Relaxed structures: COS

Biaxial strain was applied to COS in the (10-10) plane. Positive strain is tensile. The atoms and the rest of the lattice relaxed, so that the only stress is the imposed one.

COS (R3m), -1% biaxial strain in the (10-10) plane, relaxed in HSE06+D3 (VASP):
{"group": "Cm", "cell": {"a": 5.349, "b": 6.295, "c": 4.179, "beta": 105.77}, "sites": [["C", "2a", 0.2987, 0.5, 0.7989], ["O", "2a", 0.4975, 0.5, 0.9994], ["S", "2a", 0.034, 0.5, 0.5319]]}

COS (R3m), -1% biaxial strain in the (10-10) plane, relaxed in rVV10 (our DFT code):
{"group": "Cm", "cell": {"a": 5.18, "b": 5.958, "c": 3.989, "beta": 103.73}, "sites": [["C", "2a", 0.2997, 0.5, 0.7999], ["O", "2a", 0.0033, 0, 0.0053], ["S", "2a", 0.0272, 0.5, 0.525]]}

COS (R3m), -1% biaxial strain in the (10-10) plane, relaxed in r2SCAN+D3(BJ) (our DFT code):
{"group": "Cm", "cell": {"a": 5.226, "b": 6.023, "c": 4.027, "beta": 103.77}, "sites": [["C", "2a", 0.2995, 0.5, 0.7997], ["O", "2a", 0.4993, 0.5, 0.0009], ["S", "2a", 0.0313, 0.5, 0.5295]]}

COS (R3m), -1% biaxial strain in the (10-10) plane, relaxed in LDA (VASP):
{"group": "Cm", "cell": {"a": 4.979, "b": 5.675, "c": 3.823, "beta": 102.77}, "sites": [["C", "2a", 0.2993, 0.5, 0.7995], ["O", "2a", 0.0089, 0, 0.0112], ["S", "2a", 0.022, 0.5, 0.5195]]}

COS (R3m), -1% biaxial strain in the (10-10) plane, relaxed in r2SCAN+rVV10 (VASP):
{"group": "Cm", "cell": {"a": 5.145, "b": 5.905, "c": 3.958, "beta": 103.36}, "sites": [["C", "2a", 0.2989, 0.5, 0.7991], ["O", "2a", 0.0026, 0, 0.0044], ["S", "2a", 0.0287, 0.5, 0.5266]]}

COS (R3m), -1% biaxial strain in the (10-10) plane, relaxed in rev-vdW-DF2 (CP2K):
{"group": "Cm", "cell": {"a": 5.232, "b": 6.045, "c": 4.039, "beta": 103.88}, "sites": [["C", "2a", 0.2993, 0.5, 0.7995], ["O", "2a", 0.0025, 0, 0.0033], ["S", "2a", 0.0284, 0.5, 0.5274]]}

COS (R3m), +1% biaxial strain in the (10-10) plane, relaxed in HSE06+D3 (VASP):
{"group": "Cm", "cell": {"a": 5.394, "b": 6.422, "c": 4.145, "beta": 104.19}, "sites": [["C", "2a", 0.2984, 0.5, 0.7982], ["O", "2a", 0.4945, 0.5, 0.9925], ["S", "2a", 0.0373, 0.5, 0.5395]]}

COS (R3m), +1% biaxial strain in the (10-10) plane, relaxed in rVV10 (our DFT code):
{"group": "Cm", "cell": {"a": 5.215, "b": 6.078, "c": 3.964, "beta": 102.06}, "sites": [["C", "2a", 0.2994, 0.5, 0.7992], ["O", "2a", 0.0002, 0, 0.9981], ["S", "2a", 0.0305, 0.5, 0.5329]]}

COS (R3m), +1% biaxial strain in the (10-10) plane, relaxed in r2SCAN+D3(BJ) (our DFT code):
{"group": "Cm", "cell": {"a": 5.268, "b": 6.145, "c": 4.01, "beta": 102.24}, "sites": [["C", "2a", 0.2993, 0.5, 0.799], ["O", "2a", 0.496, 0.5, 0.9944], ["S", "2a", 0.0349, 0.5, 0.5367]]}

COS (R3m), +1% biaxial strain in the (10-10) plane, relaxed in LDA (VASP):
{"group": "Cm", "cell": {"a": 5.022, "b": 5.79, "c": 3.79, "beta": 101.11}, "sites": [["C", "2a", 0.2991, 0.5, 0.7988], ["O", "2a", 0.0059, 0, 0.0037], ["S", "2a", 0.0253, 0.5, 0.5276]]}

COS (R3m), +1% biaxial strain in the (10-10) plane, relaxed in r2SCAN+rVV10 (VASP):
{"group": "Cm", "cell": {"a": 5.189, "b": 6.024, "c": 3.937, "beta": 101.81}, "sites": [["C", "2a", 0.2987, 0.5, 0.7985], ["O", "2a", 0.4995, 0.5, 0.9975], ["S", "2a", 0.0321, 0.5, 0.5342]]}

COS (R3m), +1% biaxial strain in the (10-10) plane, relaxed in rev-vdW-DF2 (CP2K):
{"group": "Cm", "cell": {"a": 5.283, "b": 6.167, "c": 4.022, "beta": 102.46}, "sites": [["C", "2a", 0.299, 0.5, 0.7989], ["O", "2a", 0.4987, 0.5, 0.9977], ["S", "2a", 0.0325, 0.5, 0.5336]]}

COS (R3m), +2% biaxial strain in the (10-10) plane, relaxed in HSE06+D3 (VASP):
{"group": "Cm", "cell": {"a": 5.408, "b": 6.486, "c": 4.138, "beta": 103.37}, "sites": [["C", "2a", 0.2983, 0.5, 0.7979], ["O", "2a", 0.4928, 0.5, 0.9895], ["S", "2a", 0.0391, 0.5, 0.5428]]}

COS (R3m), +2% biaxial strain in the (10-10) plane, relaxed in rVV10 (our DFT code):
{"group": "Cm", "cell": {"a": 5.234, "b": 6.138, "c": 3.954, "beta": 101.24}, "sites": [["C", "2a", 0.2993, 0.5, 0.7988], ["O", "2a", 0.4988, 0.5, 0.9944], ["S", "2a", 0.0321, 0.5, 0.5369]]}

COS (R3m), +2% biaxial strain in the (10-10) plane, relaxed in r2SCAN+D3(BJ) (our DFT code):
{"group": "Cm", "cell": {"a": 5.291, "b": 6.206, "c": 4.003, "beta": 101.51}, "sites": [["C", "2a", 0.2991, 0.5, 0.7987], ["O", "2a", 0.4945, 0.5, 0.991], ["S", "2a", 0.0365, 0.5, 0.5405]]}

COS (R3m), +2% biaxial strain in the (10-10) plane, relaxed in LDA (VASP):
{"group": "Cm", "cell": {"a": 5.043, "b": 5.847, "c": 3.776, "beta": 100.28}, "sites": [["C", "2a", 0.2989, 0.5, 0.7985], ["O", "2a", 0.0044, 0, 0.9999], ["S", "2a", 0.0268, 0.5, 0.5318]]}

COS (R3m), +2% biaxial strain in the (10-10) plane, relaxed in r2SCAN+rVV10 (VASP):
{"group": "Cm", "cell": {"a": 5.212, "b": 6.084, "c": 3.931, "beta": 101.07}, "sites": [["C", "2a", 0.2985, 0.5, 0.7981], ["O", "2a", 0.4978, 0.5, 0.9942], ["S", "2a", 0.0338, 0.5, 0.5379]]}

COS (R3m), +2% biaxial strain in the (10-10) plane, relaxed in rev-vdW-DF2 (CP2K):
{"group": "Cm", "cell": {"a": 5.308, "b": 6.229, "c": 4.017, "beta": 101.77}, "sites": [["C", "2a", 0.2989, 0.5, 0.7985], ["O", "2a", 0.4968, 0.5, 0.995], ["S", "2a", 0.0345, 0.5, 0.5367]]}

COS (R3m), +2% biaxial strain in the (10-10) plane, other dimensions held, relaxed in HSE06+D3 (VASP):
{"group": "Cm", "cell": {"a": 5.43, "b": 6.486, "c": 4.181, "beta": 103.95}, "sites": [["C", "2a", 0.2982, 0.5, 0.798], ["O", "2a", 0.4926, 0.5, 0.99], ["S", "2a", 0.0394, 0.5, 0.5422]]}

COS (R3m), +2% biaxial strain in the (10-10) plane, other dimensions held, relaxed in rVV10 (our DFT code):
{"group": "Cm", "cell": {"a": 5.255, "b": 6.138, "c": 3.995, "beta": 101.83}, "sites": [["C", "2a", 0.2993, 0.5, 0.799], ["O", "2a", 0.4983, 0.5, 0.9955], ["S", "2a", 0.0327, 0.5, 0.5357]]}

COS (R3m), +2% biaxial strain in the (10-10) plane, other dimensions held, relaxed in r2SCAN+D3(BJ) (our DFT code):
{"group": "Cm", "cell": {"a": 5.305, "b": 6.206, "c": 4.036, "beta": 101.95}, "sites": [["C", "2a", 0.2991, 0.5, 0.7988], ["O", "2a", 0.4942, 0.5, 0.9918], ["S", "2a", 0.0369, 0.5, 0.5396]]}

COS (R3m), +2% biaxial strain in the (10-10) plane, other dimensions held, relaxed in LDA (VASP):
{"group": "Cm", "cell": {"a": 5.057, "b": 5.847, "c": 3.822, "beta": 100.87}, "sites": [["C", "2a", 0.2989, 0.5, 0.7986], ["O", "2a", 0.0039, 0, 0.001], ["S", "2a", 0.0274, 0.5, 0.5306]]}

COS (R3m), +2% biaxial strain in the (10-10) plane, other dimensions held, relaxed in r2SCAN+rVV10 (VASP):
{"group": "Cm", "cell": {"a": 5.225, "b": 6.084, "c": 3.965, "beta": 101.52}, "sites": [["C", "2a", 0.2985, 0.5, 0.7982], ["O", "2a", 0.4975, 0.5, 0.995], ["S", "2a", 0.0342, 0.5, 0.537]]}

COS (R3m), +2% biaxial strain in the (10-10) plane, other dimensions held, relaxed in rev-vdW-DF2 (CP2K):
{"group": "Cm", "cell": {"a": 5.316, "b": 6.229, "c": 4.048, "beta": 102.11}, "sites": [["C", "2a", 0.2989, 0.5, 0.7986], ["O", "2a", 0.4966, 0.5, 0.9953], ["S", "2a", 0.0347, 0.5, 0.5363]]}
